PbGeF8 (C2/m)

PbGeF8 was derived from SnGeF8 (C2/m; itself made from SnF4 by substitution) by replacing Sn by Pb.

Structure relaxed by PBE+D3(BJ) in the program VASP. Also run on that structure: the hybrid PBE0 (our DFT code).

Computing times, on virtual CPUs of a shared Intel Xeon (Granite Rapids) server
Method | k-points | One run
PBE+D3(BJ) (VASP) | 7×7×3 | not given
r2SCAN+rVV10 (our DFT code) | 7×7×3 | 38 s on 1 CPU
PBE0 (our DFT code) | 4×4×2 | 2.8 min on 1 CPU
One run is the wall time to compute the 10-atom cell from scratch, at fixed geometry with those k-points, plus any analysis of its bands, orbitals and charges, which differs between methods.

A machine-learned potential finds that this structure, once disturbed, distorts and gains at least 29 meV per atom. Spin-orbit coupling is left out of the properties listed below, though the crystal holds Pb.

The crystal is monoclinic (C2/m). Its primitive cell in JSON:
{"lattice_angstrom": [[4.5597, -2.0789, 0.0778], [4.5597, 2.0789, 0.0778], [-3.8086, 0.0, 7.2391]], "species": ["F", "F", "F", "F", "F", "F", "F", "F", "Ge", "Pb"], "fractional": [[0.2436, 0.2436, 0.6148], [0.0123, 0.0123, 0.7775], [0.5, 0.5, 0.0], [0.7881, 0.7881, 0.8839], [0.2119, 0.2119, 0.1161], [0.9877, 0.9877, 0.2225], [0.5, 0.5, 0.5], [0.7564, 0.7564, 0.3852], [0.0, 0.0, 0.0], [0.0, 0.0, 0.5]]}

At 0 K, PBE+D3(BJ) in our DFT code finds it unstable, with imaginary vibration at the zone centre (down to 278i cm⁻¹).

Band gap (eV): PBE+D3(BJ) gives 1.80, PBE0 gives 4.60
Formation energy (eV/atom): PBE+D3(BJ) gives −2.038
Volume per atom (Å³): PBE+D3(BJ) gives 13.85

In PBE+D3(BJ) the gap is indirect; the valence edge is mainly F p; the conduction edge is mainly F p and Pb s. In our DFT code, PBE+D3(BJ) gives a volume per atom of 14.14 Å³. LDA in our DFT code disagrees on the volume per atom, giving 12.25 Å³. r2SCAN+rVV10 in our DFT code disagrees on the volume per atom, giving 12.57 Å³.